Computed properties of NaLaHfPbO6 (F-43m)

This crystal was built from NaLaHfTiO6 (F-43m) by replacing Ti by Pb.

Method
r2SCAN: meta-GGA DFT (VASP), gave the structure
PBE: plane-wave DFT (VASP), relaxed for itself
SevenNet-0: machine-learned potential, relaxed for itself
PBEsol: plane-wave DFT (GPAW), at the r2SCAN geometry

Computing times, on virtual CPUs of a shared server
Method | k-points | One run
r2SCAN (VASP) | 7×7×7 | not given
r2SCAN (GPAW) | 7×7×7 | 24 min on 6 CPUs
PBE (VASP) | 7×7×7 | not given
PBEsol (GPAW) | 7×7×7 | 5.2 min on 2 CPUs
LAK (VASP) | 7×7×7 | not given
SevenNet-0 | n/a | under 1 s on 1 CPU
One run is the wall time to compute the 10-atom cell from scratch, at fixed geometry with those k-points, plus any analysis of its bands, orbitals and charges, which differs between methods.

A machine-learned potential finds that this structure, once disturbed, distorts and gains at least 167 meV per atom. Spin-orbit coupling is left out of the properties listed below, though the crystal holds Pb.

Structure
The crystal is cubic, F-43m (No. 216), with a = 8.266 Å. Its sites are O 24f (0, 0, 0.245); Na 4d (1/4, 1/4, 3/4); Pb 4b (0, 0, 1/2); La 4c (1/4, 1/4, 1/4); Hf 4a (0, 0, 0). Hf has 6 O at 2.03 Å; Pb has 6 O at 2.11 Å.

Properties
Band gap (eV): r2SCAN gives 3.32, PBE gives 2.49, PBEsol gives 2.76
Formation energy (eV/atom): r2SCAN gives −2.575, PBE gives −2.295, SevenNet-0 gives −2.324
Volume per atom (Å³): r2SCAN gives 14.12, PBE gives 14.50, SevenNet-0 gives 14.53
Harmonic-mean electron mass (m_e): PBE gives 0.402

In r2SCAN the gap is nearly direct; the valence edge is mainly O p; the conduction edge is mainly La f.

Stability
At 0 K, SevenNet-0 finds it unstable, with imaginary vibration at the zone centre (down to 245i cm⁻¹).